Relaxed structures: Sc4InN5

Films of Sc4InN5 with (010) faces were cut to different thicknesses. Each has the bulk's composition, and bare surfaces. The in-plane lattice was held at the bulk's, and all atoms relaxed.

Sc4InN5 (Immm), relaxed in r2SCAN (VASP):
{"group": "Immm", "cell": {"a": 3.219, "b": 4.544, "c": 16.027}, "sites": [["In", "2a", 0, 0, 0], ["N", "2d", 0, 0.5, 0], ["N", "4j", 0, 0.5, 0.199], ["N", "4j", 0, 0.5, 0.395], ["Sc", "4i", 0, 0, 0.2004], ["Sc", "4i", 0, 0, 0.3992]]}

The (010) surface of Sc4InN5 (Immm), 4.5 Å film, relaxed in r2SCAN (VASP):
20
Lattice="16.0267 0 0 0 3.2179 0 0 0 15.2513" pbc="T T F"
N 0 0 6.405
N 6.373 0 6.542
N 9.654 0 6.542
Sc 1.576 1.609 6.542
In 8.013 1.609 6.532
Sc 14.451 1.609 6.542
N 3.199 0 6.578
N 12.828 0 6.578
Sc 4.794 1.609 6.557
Sc 11.233 1.609 6.557
In 0 0 8.719
Sc 3.219 0 8.694
Sc 6.438 0 8.71
Sc 9.589 0 8.71
Sc 12.807 0 8.694
N 1.64 1.609 8.709
N 4.814 1.609 8.674
N 11.212 1.609 8.674
N 14.386 1.609 8.709
N 8.013 1.609 8.846

The (010) surface of Sc4InN5 (Immm), 4.5 Å film, relaxed in PBEsol (VASP):
20
Lattice="15.9142 0 0 0 3.1976 0 0 0 15.2513" pbc="T T F"
N 0 0 6.4
In 7.957 1.599 6.549
N 3.175 0 6.586
N 6.319 0 6.552
N 9.595 0 6.552
N 12.739 0 6.586
Sc 1.566 1.599 6.55
Sc 4.76 1.599 6.565
Sc 11.154 1.599 6.565
Sc 14.348 1.599 6.55
In 0 0 8.702
Sc 3.197 0 8.686
Sc 6.391 0 8.701
Sc 9.523 0 8.701
Sc 12.717 0 8.686
N 1.638 1.599 8.7
N 4.782 1.599 8.665
N 11.132 1.599 8.665
N 14.276 1.599 8.7
N 7.957 1.599 8.851

The (010) surface of Sc4InN5 (Immm), 6.8 Å film, relaxed in r2SCAN (VASP):
30
Lattice="16.0267 0 0 0 3.2179 0 0 0 17.5026" pbc="T T F"
N 0 0 6.479
N 6.356 0 6.482
N 9.67 0 6.482
Sc 4.81 1.609 6.543
In 8.013 1.609 6.45
Sc 11.217 1.609 6.543
N 3.205 0 6.55
N 12.822 0 6.55
Sc 1.611 1.609 6.569
Sc 14.416 1.609 6.569
In 0 0 8.751
Sc 3.241 0 8.751
Sc 6.456 0 8.751
Sc 9.571 0 8.751
Sc 12.785 0 8.751
N 1.697 1.609 8.751
N 4.854 1.609 8.751
N 8.013 1.609 8.751
N 11.173 1.609 8.751
N 14.33 1.609 8.751
Sc 1.611 1.609 10.934
Sc 14.416 1.609 10.934
N 0 0 11.024
N 3.205 0 10.953
N 6.356 0 11.021
N 9.67 0 11.021
N 12.822 0 10.953
Sc 4.81 1.609 10.96
Sc 11.217 1.609 10.96
In 8.013 1.609 11.052

The (010) surface of Sc4InN5 (Immm), 6.8 Å film, relaxed in PBEsol (VASP):
30
Lattice="15.9142 0 0 0 3.1976 0 0 0 17.5026" pbc="T T F"
N 0 0 6.488
N 6.302 0 6.494
N 9.612 0 6.494
In 7.957 1.599 6.465
N 3.18 0 6.569
N 12.734 0 6.569
Sc 1.6 1.599 6.59
Sc 4.775 1.599 6.563
Sc 11.139 1.599 6.563
Sc 14.314 1.599 6.59
In 0 0 8.751
Sc 3.222 0 8.751
Sc 6.411 0 8.751
Sc 9.503 0 8.751
Sc 12.692 0 8.751
N 1.698 1.599 8.751
N 4.824 1.599 8.751
N 7.957 1.599 8.751
N 11.09 1.599 8.751
N 14.217 1.599 8.751
N 3.18 0 10.934
N 12.734 0 10.934
Sc 1.6 1.599 10.912
Sc 4.775 1.599 10.939
Sc 11.139 1.599 10.939
Sc 14.314 1.599 10.912
N 0 0 11.015
N 6.302 0 11.008
N 9.612 0 11.008
In 7.957 1.599 11.037

The (010) surface of Sc4InN5 (Immm), 9.0 Å film, relaxed in r2SCAN (VASP):
40
Lattice="16.0267 0 0 0 3.2179 0 0 0 19.754" pbc="T T F"
N 0 0 6.433
N 3.208 0 6.537
N 6.365 0 6.502
N 9.661 0 6.502
N 12.819 0 6.537
Sc 1.613 1.609 6.537
Sc 4.804 1.609 6.539
In 8.013 1.609 6.47
Sc 11.222 1.609 6.539
Sc 14.413 1.609 6.537
In 0 0 8.697
Sc 3.218 0 8.737
Sc 6.429 0 8.75
Sc 9.598 0 8.75
Sc 12.808 0 8.737
N 1.692 1.609 8.718
N 4.837 1.609 8.724
N 11.19 1.609 8.724
N 14.335 1.609 8.718
N 8.013 1.609 8.787
N 0 0 10.967
N 3.177 0 11.03
N 6.321 0 11.036
N 9.705 0 11.036
N 12.85 0 11.03
Sc 1.585 1.609 11.004
Sc 4.795 1.609 11.017
Sc 11.232 1.609 11.017
Sc 14.442 1.609 11.004
In 8.013 1.609 11.057
Sc 3.209 0 13.214
Sc 6.4 0 13.217
Sc 9.627 0 13.217
Sc 12.818 0 13.214
N 4.806 1.609 13.217
N 11.221 1.609 13.217
In 0 0 13.284
N 1.648 1.609 13.252
N 8.013 1.609 13.321
N 14.379 1.609 13.252

The (010) surface of Sc4InN5 (Immm), 9.0 Å film, relaxed in PBEsol (VASP):
40
Lattice="15.9142 0 0 0 3.1976 0 0 0 19.754" pbc="T T F"
N 0 0 6.447
N 6.31 0 6.525
N 9.604 0 6.525
In 7.957 1.599 6.499
N 3.183 0 6.565
N 12.732 0 6.565
Sc 1.604 1.599 6.566
Sc 4.77 1.599 6.568
Sc 11.144 1.599 6.568
Sc 14.31 1.599 6.566
In 0 0 8.699
Sc 3.198 0 8.749
Sc 12.716 0 8.749
N 1.693 1.599 8.726
N 4.806 1.599 8.732
N 11.108 1.599 8.732
N 14.221 1.599 8.726
Sc 6.383 0 8.761
Sc 9.531 0 8.761
N 7.957 1.599 8.797
N 0 0 10.957
N 3.151 0 11.022
N 6.264 0 11.028
N 9.65 0 11.028
N 12.763 0 11.022
Sc 1.574 1.599 10.993
Sc 4.759 1.599 11.005
Sc 11.155 1.599 11.005
Sc 14.34 1.599 10.993
In 7.957 1.599 11.055
Sc 3.187 0 13.186
Sc 6.353 0 13.188
Sc 9.561 0 13.188
Sc 12.727 0 13.186
N 1.647 1.599 13.229
N 4.775 1.599 13.189
N 11.14 1.599 13.189
N 14.267 1.599 13.229
In 0 0 13.255
N 7.957 1.599 13.307
